Relaxed structures: Ta4W5Mo

Films of Ta4W5Mo with (110) faces were cut to different thicknesses. Each has the bulk's composition, and bare surfaces. The in-plane lattice was held at the bulk's, and all atoms relaxed.

The (110) surface of Ta4W5Mo (P4/mmm), 4.5 Å film, relaxed in r2SCAN:
20
Lattice="16.089 0 0 0 4.5385 0 0 0 15.2562" pbc="T T F"
Ta 1.614 2.269 6.549
Ta 4.838 2.269 6.52
Ta 11.251 2.269 6.52
Ta 14.475 2.269 6.549
W 0 0 6.571
W 3.248 0 6.584
W 6.495 0 6.629
W 9.594 0 6.629
W 12.841 0 6.584
Mo 8.044 2.269 6.592
W 6.495 2.269 8.627
W 9.594 2.269 8.627
Ta 1.614 0 8.707
Ta 4.838 0 8.736
Mo 8.044 0 8.664
Ta 11.251 0 8.736
Ta 14.475 0 8.707
W 0 2.269 8.685
W 3.248 2.269 8.672
W 12.841 2.269 8.672

The (110) surface of Ta4W5Mo (P4/mmm), 4.5 Å film, relaxed in PBEsol:
20
Lattice="16.0038 0 0 0 4.5135 0 0 0 15.2562" pbc="T T F"
Ta 1.607 2.257 6.547
Ta 4.813 2.257 6.521
Ta 11.19 2.257 6.521
Ta 14.397 2.257 6.547
W 0 0 6.593
W 3.228 0 6.601
W 6.456 0 6.636
W 9.548 0 6.636
W 12.775 0 6.601
Mo 8.002 2.257 6.601
W 6.456 2.257 8.62
W 9.548 2.257 8.62
Ta 1.607 0 8.709
Ta 4.813 0 8.736
Mo 8.002 0 8.655
Ta 11.19 0 8.736
Ta 14.397 0 8.709
W 0 2.257 8.663
W 3.228 2.257 8.655
W 12.775 2.257 8.655

The (110) surface of Ta4W5Mo (P4/mmm), 6.8 Å film, relaxed in r2SCAN:
30
Lattice="16.089 0 0 0 4.5385 0 0 0 17.5123" pbc="T T F"
W 0 0 6.503
W 3.233 0 6.52
W 12.856 0 6.52
Ta 1.608 2.269 6.504
Ta 4.831 2.269 6.497
Ta 11.258 2.269 6.497
Ta 14.481 2.269 6.504
W 6.498 0 6.586
W 9.591 0 6.586
Mo 8.044 2.269 6.607
Ta 1.612 0 8.756
Ta 4.833 0 8.756
Mo 8.044 0 8.756
Ta 11.256 0 8.756
Ta 14.477 0 8.756
W 0 2.269 8.756
W 3.242 2.269 8.756
W 6.475 2.269 8.756
W 9.614 2.269 8.756
W 12.847 2.269 8.756
W 6.498 0 10.926
W 9.591 0 10.926
Mo 8.044 2.269 10.905
W 0 0 11.009
W 3.233 0 10.993
W 12.856 0 10.993
Ta 1.608 2.269 11.008
Ta 4.831 2.269 11.015
Ta 11.258 2.269 11.015
Ta 14.481 2.269 11.008

The (110) surface of Ta4W5Mo (P4/mmm), 6.8 Å film, relaxed in PBEsol:
30
Lattice="16.0038 0 0 0 4.5135 0 0 0 17.5123" pbc="T T F"
W 0 0 6.526
W 3.211 0 6.541
W 12.793 0 6.541
Ta 1.597 2.257 6.515
Ta 4.802 2.257 6.51
Ta 11.202 2.257 6.51
Ta 14.406 2.257 6.515
W 6.46 0 6.605
W 9.544 0 6.605
Mo 8.002 2.257 6.628
Ta 1.605 0 8.756
Ta 4.808 0 8.756
Mo 8.002 0 8.756
Ta 11.195 0 8.756
Ta 14.399 0 8.756
W 0 2.257 8.756
W 3.226 2.257 8.756
W 6.435 2.257 8.756
W 9.568 2.257 8.756
W 12.778 2.257 8.756
W 6.46 0 10.907
W 9.544 0 10.907
Mo 8.002 2.257 10.884
W 0 0 10.986
W 3.211 0 10.971
W 12.793 0 10.971
Ta 1.597 2.257 10.997
Ta 4.802 2.257 11.002
Ta 11.202 2.257 11.002
Ta 14.406 2.257 10.997

The (110) surface of Ta4W5Mo (P4/mmm), 9.0 Å film, relaxed in r2SCAN:
40
Lattice="16.089 0 0 0 4.5385 0 0 0 19.7685" pbc="T T F"
W 0 0 6.514
W 3.249 0 6.521
W 12.84 0 6.521
Ta 1.622 2.269 6.514
Ta 4.852 2.269 6.507
Ta 11.237 2.269 6.507
Ta 14.467 2.269 6.514
W 6.506 0 6.596
W 9.583 0 6.596
Mo 8.044 2.269 6.607
Ta 1.615 0 8.736
Ta 4.839 0 8.745
Ta 11.25 0 8.745
Ta 14.474 0 8.736
W 0 2.269 8.736
W 3.24 2.269 8.734
W 6.481 2.269 8.747
W 9.608 2.269 8.747
W 12.849 2.269 8.734
Mo 8.044 0 8.759
W 0 0 11.033
W 3.24 0 11.034
W 6.481 0 11.022
W 9.608 0 11.022
W 12.849 0 11.034
Ta 1.615 2.269 11.033
Ta 4.839 2.269 11.023
Mo 8.044 2.269 11.009
Ta 11.25 2.269 11.023
Ta 14.474 2.269 11.033
Mo 8.044 0 13.162
W 3.249 2.269 13.247
W 6.506 2.269 13.172
W 9.583 2.269 13.172
W 12.84 2.269 13.247
Ta 1.622 0 13.255
Ta 4.852 0 13.261
Ta 11.237 0 13.261
Ta 14.467 0 13.255
W 0 2.269 13.255

The (110) surface of Ta4W5Mo (P4/mmm), 9.0 Å film, relaxed in PBEsol:
40
Lattice="16.0038 0 0 0 4.5135 0 0 0 19.7685" pbc="T T F"
W 0 0 6.535
W 3.229 0 6.544
W 12.775 0 6.544
Ta 1.611 2.257 6.526
Ta 4.826 2.257 6.524
Ta 11.177 2.257 6.524
Ta 14.393 2.257 6.526
W 6.471 0 6.615
W 9.533 0 6.615
Mo 8.002 2.257 6.632
Ta 1.607 0 8.741
Ta 14.397 0 8.741
W 0 2.257 8.741
W 3.221 2.257 8.741
W 12.782 2.257 8.741
Ta 4.813 0 8.751
Mo 8.002 0 8.768
Ta 11.191 0 8.751
W 6.442 2.257 8.756
W 9.562 2.257 8.756
W 0 0 11.027
W 3.221 0 11.028
W 6.442 0 11.013
W 9.562 0 11.013
W 12.782 0 11.028
Ta 1.607 2.257 11.027
Ta 4.813 2.257 11.017
Mo 8.002 2.257 11
Ta 11.191 2.257 11.017
Ta 14.397 2.257 11.027
Mo 8.002 0 13.137
Ta 1.611 0 13.243
Ta 4.826 0 13.244
Ta 11.177 0 13.244
Ta 14.393 0 13.243
W 0 2.257 13.234
W 3.229 2.257 13.225
W 6.471 2.257 13.153
W 9.533 2.257 13.153
W 12.775 2.257 13.225
